Relaxed structures: Ga2AlN3

In Ga2AlN3, every Ga atom was replaced by B or In. Each began in the structure of Ga2AlN3, and the atoms and the lattice relaxed within its symmetry.

Ga2AlN3 (P3m1), relaxed in PBE (GPAW):
{"group": "P3m1", "cell": {"a": 3.208, "c": 7.864}, "sites": [["Al", "1b", "1/3", "2/3", 0.3331], ["Ga", "1a", 0, 0, 0.0037], ["Ga", "1c", "2/3", "1/3", 0.6635], ["N", "1a", 0, 0, 0.2588], ["N", "1b", "1/3", "2/3", 0.5747], ["N", "1c", "2/3", "1/3", 0.9162]]}

B2AlN3 (P3m1), relaxed in PBEsol (VASP):
{"group": "P3m1", "cell": {"a": 2.746, "c": 6.777}, "sites": [["Al", "1b", "1/3", "2/3", 0.3323], ["B", "1a", 0, 0, 0.9915], ["B", "1c", "2/3", "1/3", 0.6865], ["N", "1a", 0, 0, 0.2159], ["N", "1b", "1/3", "2/3", 0.6104], ["N", "1c", "2/3", "1/3", 0.9134]]}

B2AlN3 (P3m1), relaxed in PBE (GPAW):
{"group": "P3m1", "cell": {"a": 2.764, "c": 6.813}, "sites": [["Al", "1b", "1/3", "2/3", 0.3321], ["B", "1a", 0, 0, 0.9917], ["B", "1c", "2/3", "1/3", 0.6871], ["N", "1a", 0, 0, 0.2154], ["N", "1b", "1/3", "2/3", 0.6105], ["N", "1c", "2/3", "1/3", 0.9133]]}

In2AlN3 (P3m1), relaxed in PBEsol (VASP):
{"group": "P3m1", "cell": {"a": 3.377, "c": 8.366}, "sites": [["Al", "1b", "1/3", "2/3", 0.3363], ["In", "1a", 0, 0, 0.0119], ["In", "1c", "2/3", "1/3", 0.6573], ["N", "1a", 0, 0, 0.2727], ["N", "1b", "1/3", "2/3", 0.5591], ["N", "1c", "2/3", "1/3", 0.9127]]}

In2AlN3 (P3m1), relaxed in PBE (GPAW):
{"group": "P3m1", "cell": {"a": 3.408, "c": 8.438}, "sites": [["Al", "1b", "1/3", "2/3", 0.3366], ["In", "1a", 0, 0, 0.0116], ["In", "1c", "2/3", "1/3", 0.6571], ["N", "1a", 0, 0, 0.2726], ["N", "1b", "1/3", "2/3", 0.5593], ["N", "1c", "2/3", "1/3", 0.9128]]}

In2AlN3 (P3m1), held on the lattice of Ga2AlN3, relaxed in PBEsol (VASP):
{"group": "P3m1", "cell": {"a": 3.152, "c": 7.719}, "sites": [["Al", "1b", "1/3", "2/3", 0.3309], ["In", "1a", 0, 0, 0.0157], ["In", "1c", "2/3", "1/3", 0.6565], ["N", "1a", 0, 0, 0.2776], ["N", "1b", "1/3", "2/3", 0.5565], ["N", "1c", "2/3", "1/3", 0.9127]]}

In2AlN3 (P3m1), held on the lattice of Ga2AlN3, relaxed in PBE (GPAW):
{"group": "P3m1", "cell": {"a": 3.208, "c": 7.864}, "sites": [["Al", "1b", "1/3", "2/3", 0.332], ["In", "1a", 0, 0, 0.0147], ["In", "1c", "2/3", "1/3", 0.6567], ["N", "1a", 0, 0, 0.2764], ["N", "1b", "1/3", "2/3", 0.5574], ["N", "1c", "2/3", "1/3", 0.9128]]}
